Relaxed structures from a DFT study of Li on Zn's site in ZnO (P63mc)

They can include metastable forms and reference structures, such as a clean host or a free molecule. Learned potentials proposed many of the starting structures, and made any amorphous part.

A periodic cell (LiO36Zn35, charge -1), relaxed in r2SCAN:
72
Lattice="9.7064 0 0 4.8532 8.406 0 0 0 10.4233" pbc="T T T"
Zn 4.864 4.676 0.003
O 3.244 1.868 1.978
O 6.468 1.867 1.978
O 9.71 1.867 1.966
O 4.857 4.669 1.985
O 8.089 4.673 1.978
O 11.331 4.674 1.977
O 6.476 7.467 1.977
O 9.709 7.471 1.975
O 12.943 7.467 1.978
Zn 1.59 0.949 2.562
Zn 4.855 0.933 2.599
Zn 8.121 0.951 2.562
Zn 3.233 3.732 2.598
Zn 6.479 3.731 2.599
Zn 9.71 3.701 2.565
Zn 4.856 6.542 2.6
Zn 8.09 6.536 2.599
Zn 11.328 6.537 2.597
O 1.63 0.934 4.562
O 4.86 0.936 4.584
O 8.09 0.934 4.563
O 3.243 3.74 4.582
O 6.478 3.739 4.583
O 9.715 3.745 4.565
O 4.86 6.54 4.583
O 8.097 6.542 4.583
O 11.33 6.542 4.582
Zn 3.236 1.867 5.209
Zn 6.486 1.866 5.211
Zn 9.714 1.87 5.182
Zn 4.861 4.673 5.214
Zn 8.104 4.67 5.21
Zn 11.325 4.672 5.211
Zn 6.479 7.484 5.21
Zn 9.714 7.476 5.219
Zn 12.949 7.484 5.209
O 3.235 1.865 7.184
O 6.476 1.863 7.186
O 9.709 1.864 7.152
O 4.856 4.668 7.191
O 8.095 4.667 7.185
O 11.324 4.668 7.186
O 6.473 7.473 7.184
O 9.709 7.47 7.196
O 12.944 7.473 7.184
Zn 4.853 0.937 7.831
Zn 3.232 3.73 7.824
Zn 6.479 3.73 7.824
Zn 4.855 6.541 7.822
Zn 8.084 6.533 7.832
Zn 11.331 6.534 7.832
Zn 1.6 0.94 7.861
Zn 8.109 0.94 7.86
Zn 9.708 3.711 7.858
O 1.625 0.938 9.796
O 4.861 0.945 9.804
O 8.101 0.939 9.798
O 3.252 3.742 9.798
O 6.476 3.741 9.799
O 9.718 3.729 9.794
O 4.862 6.537 9.796
O 8.091 6.535 9.804
O 11.34 6.536 9.806
Zn 3.205 1.86 10.412
Zn 6.516 1.858 10.412
Li 9.706 1.872 10.416
Zn 8.13 4.645 10.413
Zn 11.304 4.644 10.41
Zn 6.473 7.514 10.412
Zn 9.716 7.476 10.412
Zn 12.961 7.513 10.412

A periodic cell (LiO36Zn35, charge +1), relaxed in r2SCAN:
72
Lattice="9.7064 0 0 4.8532 8.406 0 0 0 10.4233" pbc="T T T"
Zn 4.855 4.592 0.031
Zn 6.371 7.414 0.002
Zn 13.053 7.402 0.006
Zn 9.708 7.46 0.029
Zn 3.418 2.004 0.137
Zn 6.272 2.004 0.137
Li 9.696 2.203 0.174
O 3.224 1.843 2.015
O 6.466 1.842 2.015
O 9.695 1.941 2.03
O 4.848 4.612 1.995
O 8.052 4.708 1.967
O 11.347 4.707 1.965
O 6.44 7.487 1.954
O 9.703 7.487 1.992
O 12.964 7.482 1.955
Zn 1.54 0.945 2.596
Zn 8.145 0.941 2.595
Zn 9.698 3.801 2.585
Zn 4.85 6.499 2.606
Zn 8.065 6.568 2.61
Zn 11.336 6.565 2.612
Zn 4.843 0.905 2.711
Zn 3.196 3.742 2.663
Zn 6.496 3.74 2.664
O 1.617 0.932 4.578
O 8.089 0.929 4.578
O 3.222 3.718 4.622
O 6.488 3.715 4.624
O 9.708 3.814 4.558
O 4.856 6.505 4.571
O 8.086 6.563 4.579
O 11.331 6.561 4.58
O 4.854 0.953 4.664
Zn 9.705 1.935 5.097
Zn 4.856 4.645 5.215
Zn 8.095 4.701 5.226
Zn 11.322 4.7 5.227
Zn 6.456 7.472 5.191
Zn 9.709 7.461 5.23
Zn 12.962 7.47 5.193
Zn 3.205 1.856 5.26
Zn 6.504 1.853 5.263
O 9.699 1.977 7.066
O 4.85 4.596 7.189
O 8.071 4.699 7.196
O 11.331 4.698 7.198
O 6.439 7.46 7.171
O 9.703 7.466 7.207
O 12.968 7.456 7.173
O 3.181 1.818 7.269
O 6.52 1.812 7.272
Zn 1.498 0.931 7.709
Zn 8.202 0.925 7.719
Zn 4.848 0.92 7.795
Zn 3.204 3.72 7.796
Zn 6.494 3.716 7.796
Zn 9.699 3.779 7.85
Zn 4.851 6.471 7.784
Zn 8.066 6.561 7.811
Zn 11.338 6.559 7.81
O 0.778 0.734 9.632
O 8.942 0.715 9.631
O 4.846 0.938 9.8
O 3.187 3.715 9.787
O 6.52 3.711 9.785
O 9.706 3.89 9.785
O 4.861 6.368 9.755
O 8.043 6.649 9.796
O 11.375 6.652 9.796
Zn 8.102 4.75 10.418
Zn 11.311 4.752 10.415

A periodic cell (LiO70Zn69, charge -1), relaxed in r2SCAN:
140
Lattice="9.7064 5.604 -5.2116 3.2355 11.208 5.2116 11.3242 -2.802 5.2116" pbc="T T T"
O 8.084 4.661 -3.228
O 11.329 4.659 -3.231
O 9.705 7.472 -3.237
Zn 11.294 6.553 -2.652
Zn 6.47 3.737 -2.607
Zn 9.706 3.739 -2.614
Zn 8.117 6.554 -2.647
O 1.615 0.936 -0.622
O 6.473 3.734 -0.625
O 9.71 3.729 -0.63
O 12.948 3.733 -0.628
O 16.184 3.743 -0.623
O 8.083 6.534 -0.64
O 11.326 6.532 -0.643
O 14.56 6.537 -0.629
O 9.702 9.345 -0.643
O 12.94 9.339 -0.631
O 11.324 12.143 -0.629
Zn 3.193 1.857 -0.007
Zn 6.469 1.865 -0.002
Zn 9.713 1.862 0.002
Zn 12.943 1.865 0.006
Zn 4.852 4.668 0
Zn 8.094 4.674 -0.011
Zn 11.327 4.671 -0.01
Zn 14.567 4.669 0
Zn 17.843 4.663 -0.003
Zn 6.477 7.474 -0.011
Zn 9.706 7.472 -0.034
Zn 12.935 7.466 -0.015
Zn 16.181 7.47 -0.005
Zn 8.091 10.275 -0.009
Zn 11.316 10.271 -0.015
Zn 14.558 10.273 -0.011
Zn 12.943 13.08 -0.006
O 4.86 -0.938 1.976
O 3.245 1.867 1.982
O 6.478 1.865 1.979
O 9.713 1.861 1.973
O 12.936 1.862 1.977
O 16.171 1.865 1.979
O 1.622 4.68 1.982
O 4.858 4.673 1.981
O 8.094 4.67 1.973
O 11.323 4.667 1.973
O 14.553 4.667 1.98
O 17.785 4.671 1.984
O 6.473 7.478 1.973
O 9.707 7.472 1.959
O 12.939 7.469 1.968
O 16.172 7.473 1.975
O 19.406 7.482 1.981
O 8.085 10.276 1.974
O 11.32 10.273 1.968
O 14.559 10.275 1.968
O 17.795 10.279 1.973
O 9.7 13.072 1.981
O 12.939 13.072 1.974
O 16.181 13.074 1.973
Zn 4.853 0.933 2.602
Zn 8.099 0.927 2.609
Zn 14.552 0.93 2.614
Zn 3.231 3.734 2.595
Zn 6.476 3.734 2.599
Zn 9.71 3.723 2.605
Zn 12.937 3.724 2.61
Zn 16.178 3.735 2.604
Zn 4.853 6.544 2.598
Zn 8.091 6.54 2.595
Zn 11.319 6.535 2.597
Zn 14.557 6.536 2.602
Zn 17.798 6.536 2.598
Zn 21.029 6.505 2.561
Zn 6.461 9.35 2.605
Zn 9.701 9.338 2.597
Zn 12.94 9.339 2.589
Zn 16.179 9.34 2.597
Zn 19.415 9.341 2.604
Zn 8.075 12.144 2.61
Zn 11.321 12.141 2.602
Zn 14.56 12.144 2.596
Zn 17.799 12.145 2.607
Zn 16.179 14.946 2.603
Zn 11.325 0.908 2.655
O 9.712 -1.865 4.589
O 8.084 0.938 4.585
O 11.326 0.93 4.59
O 14.567 0.937 4.589
O 6.471 3.738 4.579
O 9.704 3.732 4.583
O 12.945 3.733 4.587
O 16.178 3.738 4.586
O 4.855 6.537 4.578
O 8.09 6.538 4.576
O 11.322 6.536 4.577
O 14.558 6.541 4.58
O 17.791 6.543 4.582
O 3.236 9.334 4.584
O 6.465 9.339 4.583
O 9.703 9.34 4.576
O 12.938 9.338 4.564
O 16.18 9.343 4.571
O 19.413 9.346 4.584
O 8.088 12.145 4.587
O 11.326 12.139 4.58
O 14.564 12.142 4.57
O 17.801 12.145 4.583
O 21.04 12.144 4.589
Li 11.321 -0.931 5.214
Zn 9.738 1.835 5.206
Zn 12.913 1.836 5.205
Zn 8.093 4.667 5.206
Zn 11.323 4.661 5.207
Zn 14.557 4.669 5.209
Zn 6.47 7.476 5.205
Zn 9.707 7.473 5.208
Zn 12.94 7.476 5.212
Zn 16.176 7.48 5.214
Zn 4.84 10.317 5.205
Zn 8.08 10.277 5.207
Zn 11.327 10.27 5.212
Zn 14.558 10.272 5.202
Zn 17.793 10.276 5.218
Zn 21.033 10.281 5.212
Zn 19.425 13.083 5.21
Zn 22.666 13.122 5.209
O 11.323 4.679 7.189
O 14.56 4.678 7.189
O 9.709 7.475 7.188
O 12.942 7.481 7.183
O 16.174 7.482 7.185
O 11.331 10.271 7.183
O 14.557 10.274 7.161
O 17.785 10.273 7.189
Zn 12.94 3.738 7.813
Zn 11.332 6.547 7.825
Zn 14.558 6.551 7.821
Zn 9.718 9.344 7.824
Zn 12.962 9.352 7.866
Zn 16.154 9.354 7.867

A periodic cell (LiO36Zn35, charge -1), relaxed in HSE06:
72
Lattice="9.7064 0 0 4.8532 8.406 0 0 0 10.4233" pbc="T T T"
Zn 4.864 4.676 0.003
O 3.244 1.868 1.978
O 6.468 1.867 1.978
O 9.71 1.867 1.966
O 4.857 4.669 1.985
O 8.089 4.673 1.978
O 11.331 4.674 1.977
O 6.476 7.467 1.977
O 9.709 7.471 1.975
O 12.943 7.467 1.978
Zn 1.59 0.949 2.562
Zn 4.855 0.933 2.599
Zn 8.121 0.951 2.562
Zn 3.233 3.732 2.598
Zn 6.479 3.731 2.599
Zn 9.71 3.701 2.565
Zn 4.856 6.542 2.6
Zn 8.09 6.536 2.599
Zn 11.328 6.537 2.597
O 1.63 0.934 4.562
O 4.86 0.936 4.584
O 8.09 0.934 4.563
O 3.243 3.74 4.582
O 6.478 3.739 4.583
O 9.715 3.745 4.565
O 4.86 6.54 4.583
O 8.097 6.542 4.583
O 11.33 6.542 4.582
Zn 3.236 1.867 5.209
Zn 6.486 1.866 5.211
Zn 9.714 1.87 5.182
Zn 4.861 4.673 5.214
Zn 8.104 4.67 5.21
Zn 11.325 4.672 5.211
Zn 6.479 7.484 5.21
Zn 9.714 7.476 5.219
Zn 12.949 7.484 5.209
O 3.235 1.865 7.184
O 6.476 1.863 7.186
O 9.709 1.864 7.152
O 4.856 4.668 7.191
O 8.095 4.667 7.185
O 11.324 4.668 7.186
O 6.473 7.473 7.184
O 9.709 7.47 7.196
O 12.944 7.473 7.184
Zn 4.853 0.937 7.831
Zn 3.232 3.73 7.824
Zn 6.479 3.73 7.824
Zn 4.855 6.541 7.822
Zn 8.084 6.533 7.832
Zn 11.331 6.534 7.832
Zn 1.6 0.94 7.861
Zn 8.109 0.94 7.86
Zn 9.708 3.711 7.858
O 1.625 0.938 9.796
O 4.861 0.945 9.804
O 8.101 0.939 9.798
O 3.252 3.742 9.798
O 6.476 3.741 9.799
O 9.718 3.729 9.794
O 4.862 6.537 9.796
O 8.091 6.535 9.804
O 11.34 6.536 9.806
Zn 3.205 1.86 10.412
Zn 6.516 1.858 10.412
Li 9.706 1.872 10.416
Zn 8.13 4.645 10.413
Zn 11.304 4.644 10.41
Zn 6.473 7.514 10.412
Zn 9.716 7.476 10.412
Zn 12.961 7.513 10.412

A periodic cell (LiO36Zn35, net moment 1 μB), relaxed in HSE06:
72
Lattice="9.7064 0 0 4.8532 8.406 0 0 0 10.4233" pbc="T T T"
Zn 6.453 1.903 0.017
Zn 4.866 4.676 0.007
Zn 8.127 4.653 -0.001
Zn 12.959 7.434 0.014
Zn 6.476 7.507 0
Li 9.885 1.977 0.078
O 3.245 1.87 1.976
O 6.471 1.873 1.98
O 9.713 1.869 1.969
O 4.859 4.671 1.983
O 8.092 4.678 1.981
O 11.333 4.671 1.977
O 6.481 7.466 1.982
O 9.714 7.474 1.974
O 12.947 7.466 1.981
Zn 1.595 0.944 2.571
Zn 4.855 0.933 2.604
Zn 8.122 0.949 2.575
Zn 3.238 3.734 2.601
Zn 6.482 3.742 2.604
Zn 9.707 3.708 2.573
Zn 4.864 6.541 2.603
Zn 8.095 6.539 2.604
Zn 11.326 6.533 2.603
O 1.628 0.935 4.569
O 4.859 0.936 4.584
O 8.091 0.933 4.571
O 3.244 3.738 4.583
O 6.48 3.742 4.583
O 9.714 3.74 4.571
O 4.864 6.54 4.583
O 8.099 6.542 4.585
O 11.331 6.538 4.583
Zn 3.236 1.869 5.206
Zn 6.481 1.873 5.196
Zn 9.716 1.871 5.184
Zn 4.861 4.672 5.208
Zn 8.106 4.672 5.209
Zn 11.327 4.666 5.206
Zn 6.483 7.482 5.208
Zn 9.715 7.473 5.212
Zn 12.951 7.475 5.198
O 3.236 1.866 7.187
O 6.472 1.871 7.179
O 9.706 1.863 7.168
O 4.858 4.669 7.189
O 8.098 4.669 7.187
O 11.327 4.663 7.186
O 6.478 7.474 7.187
O 9.713 7.472 7.192
O 12.948 7.465 7.181
Zn 4.855 0.936 7.808
Zn 8.102 0.939 7.768
Zn 3.239 3.734 7.821
Zn 6.481 3.74 7.814
Zn 4.864 6.539 7.813
Zn 8.091 6.535 7.822
Zn 11.33 6.53 7.811
Zn 1.611 0.939 7.852
Zn 9.711 3.721 7.854
O 7.978 0.869 9.748
O 1.636 0.936 9.796
O 4.866 0.94 9.798
O 3.252 3.74 9.799
O 6.48 3.744 9.796
O 9.719 3.741 9.797
O 4.866 6.539 9.796
O 8.093 6.539 9.802
O 11.336 6.535 9.799
Zn 3.213 1.87 10.421
Zn 11.315 4.642 10.42
Zn 9.708 7.466 10.42

A periodic cell (LiO36Zn35, charge +1), relaxed in HSE06:
72
Lattice="9.7064 0 0 4.8532 8.406 0 0 0 10.4233" pbc="T T T"
Zn 4.854 4.605 0.027
Zn 6.363 7.397 0.011
Zn 13.05 7.391 0.013
Zn 9.706 7.463 0.028
Zn 3.417 2.007 0.128
Zn 6.285 2.005 0.126
Li 9.699 2.192 0.187
O 3.226 1.849 2
O 6.473 1.848 1.999
O 9.701 1.937 2.032
O 4.85 4.621 1.994
O 8.058 4.708 1.97
O 11.347 4.707 1.969
O 6.441 7.486 1.958
O 9.703 7.49 1.993
O 12.964 7.484 1.959
Zn 1.549 0.946 2.599
Zn 8.146 0.944 2.6
Zn 9.702 3.795 2.589
Zn 4.85 6.507 2.615
Zn 8.07 6.566 2.609
Zn 11.333 6.565 2.61
Zn 4.848 0.912 2.693
Zn 3.202 3.747 2.656
Zn 6.496 3.745 2.657
O 1.619 0.932 4.582
O 8.085 0.93 4.583
O 4.852 0.951 4.648
O 3.221 3.718 4.617
O 6.484 3.716 4.618
O 9.706 3.808 4.562
O 4.853 6.508 4.579
O 8.085 6.558 4.58
O 11.326 6.558 4.581
Zn 9.705 1.931 5.098
Zn 4.854 4.645 5.214
Zn 8.092 4.696 5.226
Zn 11.32 4.696 5.226
Zn 6.46 7.469 5.192
Zn 9.706 7.463 5.225
Zn 12.954 7.467 5.192
Zn 3.211 1.858 5.253
Zn 6.495 1.856 5.255
O 9.702 1.97 7.066
O 4.851 4.605 7.19
O 8.074 4.699 7.201
O 11.332 4.698 7.201
O 6.443 7.463 7.174
O 9.703 7.472 7.207
O 12.964 7.46 7.175
O 3.182 1.822 7.269
O 6.519 1.819 7.27
Zn 1.496 0.929 7.695
Zn 8.204 0.927 7.698
Zn 4.849 0.923 7.797
Zn 3.207 3.724 7.798
Zn 6.493 3.722 7.798
Zn 4.85 6.479 7.783
Zn 8.07 6.56 7.813
Zn 11.335 6.56 7.812
Zn 9.702 3.775 7.852
O 0.744 0.729 9.634
O 8.965 0.719 9.632
O 4.85 0.951 9.811
O 3.196 3.716 9.794
O 6.509 3.714 9.793
O 9.705 3.863 9.794
O 4.855 6.377 9.757
O 8.041 6.643 9.802
O 11.37 6.643 9.802
Zn 8.107 4.738 10.42
Zn 11.303 4.737 10.418

A periodic cell (LiO36Zn35, charge +1), relaxed in DD-RSH-CAM:
72
Lattice="9.7064 0 0 4.8532 8.406 0 0 0 10.4233" pbc="T T T"
Zn 4.852 4.613 0.027
Zn 6.36 7.387 0.014
Zn 13.051 7.384 0.015
Zn 9.705 7.468 0.026
Zn 3.415 2.011 0.128
Zn 6.285 2.011 0.127
Li 9.701 2.174 0.187
O 3.226 1.856 2.001
O 6.473 1.855 2.001
O 9.702 1.932 2.038
O 4.851 4.632 1.996
O 8.06 4.707 1.972
O 11.346 4.707 1.972
O 6.444 7.486 1.96
O 9.703 7.494 1.993
O 12.963 7.484 1.96
Zn 1.556 0.946 2.605
Zn 8.142 0.945 2.605
Zn 9.703 3.792 2.588
Zn 4.85 6.516 2.62
Zn 8.074 6.564 2.607
Zn 11.331 6.564 2.608
Zn 4.849 0.917 2.686
Zn 3.206 3.752 2.655
Zn 6.494 3.752 2.655
O 1.621 0.931 4.587
O 4.851 0.95 4.643
O 8.083 0.93 4.588
O 3.223 3.721 4.617
O 6.481 3.719 4.617
O 9.705 3.806 4.563
O 4.852 6.51 4.583
O 8.087 6.556 4.581
O 11.323 6.556 4.582
Zn 9.705 1.929 5.096
Zn 3.214 1.861 5.249
Zn 4.853 4.647 5.218
Zn 8.091 4.694 5.225
Zn 11.319 4.694 5.225
Zn 6.462 7.465 5.188
Zn 9.705 7.466 5.225
Zn 12.949 7.464 5.189
Zn 6.489 1.86 5.25
O 9.703 1.966 7.06
O 4.851 4.611 7.194
O 8.076 4.698 7.204
O 11.331 4.697 7.204
O 6.445 7.461 7.17
O 9.704 7.475 7.21
O 12.963 7.46 7.171
O 3.183 1.826 7.267
O 6.518 1.824 7.268
Zn 1.494 0.926 7.678
Zn 8.207 0.924 7.68
Zn 4.85 0.926 7.801
Zn 3.209 3.726 7.802
Zn 6.492 3.724 7.802
Zn 9.703 3.771 7.849
Zn 4.851 6.485 7.784
Zn 8.072 6.56 7.813
Zn 11.335 6.56 7.812
O 0.733 0.717 9.621
O 8.976 0.709 9.62
O 4.85 0.957 9.818
O 3.201 3.722 9.8
O 6.502 3.721 9.8
O 9.705 3.849 9.798
O 4.853 6.381 9.76
O 8.042 6.636 9.805
O 11.368 6.637 9.805
Zn 8.109 4.729 10.421
Zn 11.3 4.729 10.42

A periodic cell (LiO36Zn35, charge -1), relaxed in DD-RSH-CAM:
72
Lattice="9.7064 0 0 4.8532 8.406 0 0 0 10.4233" pbc="T T T"
Zn 4.861 4.672 0.002
O 3.248 1.871 1.984
O 6.468 1.87 1.983
O 9.709 1.868 1.985
O 4.858 4.671 1.987
O 8.088 4.675 1.984
O 11.335 4.675 1.983
O 6.478 7.464 1.984
O 9.711 7.472 1.98
O 12.944 7.464 1.984
Zn 1.594 0.95 2.558
Zn 4.857 0.935 2.598
Zn 8.119 0.949 2.559
Zn 3.236 3.734 2.597
Zn 6.479 3.733 2.597
Zn 9.711 3.704 2.56
Zn 4.857 6.543 2.599
Zn 8.092 6.536 2.598
Zn 11.329 6.536 2.598
O 1.629 0.933 4.565
O 4.859 0.934 4.586
O 8.09 0.933 4.566
O 3.242 3.738 4.585
O 6.478 3.738 4.585
O 9.713 3.743 4.566
O 4.86 6.54 4.586
O 8.096 6.54 4.586
O 11.329 6.54 4.587
Zn 3.234 1.865 5.207
Zn 6.485 1.865 5.207
Zn 9.713 1.87 5.182
Zn 4.86 4.672 5.208
Zn 8.104 4.668 5.207
Zn 11.323 4.668 5.207
Zn 6.479 7.484 5.208
Zn 9.713 7.474 5.215
Zn 12.947 7.484 5.207
O 3.239 1.867 7.184
O 6.476 1.867 7.185
O 9.71 1.867 7.151
O 4.858 4.67 7.186
O 8.094 4.668 7.185
O 11.328 4.668 7.185
O 6.475 7.473 7.185
O 9.71 7.471 7.196
O 12.946 7.473 7.185
Zn 4.856 0.939 7.827
Zn 3.236 3.733 7.82
Zn 6.479 3.732 7.82
Zn 4.857 6.542 7.82
Zn 8.088 6.533 7.828
Zn 11.332 6.534 7.827
Zn 1.601 0.946 7.857
Zn 8.112 0.945 7.857
Zn 9.71 3.71 7.858
O 1.634 0.932 9.792
O 4.86 0.94 9.8
O 8.088 0.932 9.794
O 3.249 3.742 9.793
O 6.472 3.742 9.793
O 9.714 3.744 9.793
O 4.86 6.532 9.793
O 8.091 6.535 9.801
O 11.335 6.537 9.801
Zn 3.207 1.862 10.415
Zn 6.513 1.862 10.414
Li 9.706 1.871 10.42
Zn 8.122 4.643 10.416
Zn 11.306 4.644 10.414
Zn 6.468 7.51 10.415
Zn 9.713 7.473 10.416
Zn 12.961 7.509 10.415

A periodic cell (LiO36Zn35, net moment 1 μB), relaxed in DD-RSH-CAM:
72
Lattice="9.7064 0 0 4.8532 8.406 0 0 0 10.4233" pbc="T T T"
Zn 6.362 1.955 0.061
Li 9.964 2.019 0.108
Zn 12.964 7.329 0.059
O 3.249 1.869 1.971
O 6.471 1.876 1.997
O 9.706 1.865 1.976
O 4.861 4.671 1.976
O 8.093 4.676 1.976
O 11.335 4.675 1.971
O 6.481 7.469 1.977
O 9.715 7.474 1.976
O 12.951 7.463 1.995
Zn 1.602 0.944 2.575
Zn 4.847 0.928 2.616
Zn 8.12 0.949 2.601
Zn 3.237 3.734 2.602
Zn 9.71 3.713 2.576
Zn 6.486 3.754 2.62
Zn 4.878 6.537 2.619
Zn 8.094 6.538 2.604
Zn 11.319 6.53 2.616
O 1.635 0.932 4.569
O 4.854 0.932 4.591
O 8.094 0.934 4.599
O 3.245 3.738 4.582
O 6.479 3.747 4.594
O 9.716 3.748 4.569
O 4.869 6.536 4.593
O 8.1 6.542 4.584
O 11.325 6.535 4.591
Zn 3.236 1.871 5.21
Zn 6.467 1.877 5.187
Zn 9.735 1.882 5.171
Zn 4.857 4.67 5.215
Zn 8.108 4.676 5.209
Zn 11.33 4.664 5.21
Zn 6.488 7.482 5.208
Zn 9.711 7.472 5.216
Zn 12.95 7.459 5.187
O 3.241 1.869 7.192
O 6.473 1.873 7.178
O 9.719 1.871 7.157
O 4.862 4.671 7.198
O 8.101 4.668 7.188
O 11.33 4.668 7.192
O 6.478 7.478 7.188
O 9.714 7.472 7.199
O 12.95 7.466 7.178
Zn 8.11 0.943 7.642
Zn 1.617 0.941 7.847
Zn 4.852 0.935 7.808
Zn 3.239 3.735 7.813
Zn 6.485 3.745 7.806
Zn 9.715 3.726 7.847
Zn 4.87 6.54 7.806
Zn 8.09 6.535 7.817
Zn 11.328 6.53 7.807
O 7.897 0.82 9.707
O 1.629 0.936 9.793
O 4.863 0.94 9.795
O 3.255 3.744 9.797
O 6.481 3.748 9.792
O 9.716 3.738 9.793
O 4.871 6.537 9.791
O 8.099 6.542 9.796
O 11.336 6.538 9.794
Zn 3.208 1.863 10.41
Zn 11.309 4.644 10.41
Zn 4.868 4.677 10.421
Zn 8.131 4.663 10.416
Zn 6.487 7.508 10.416
Zn 9.709 7.471 10.42
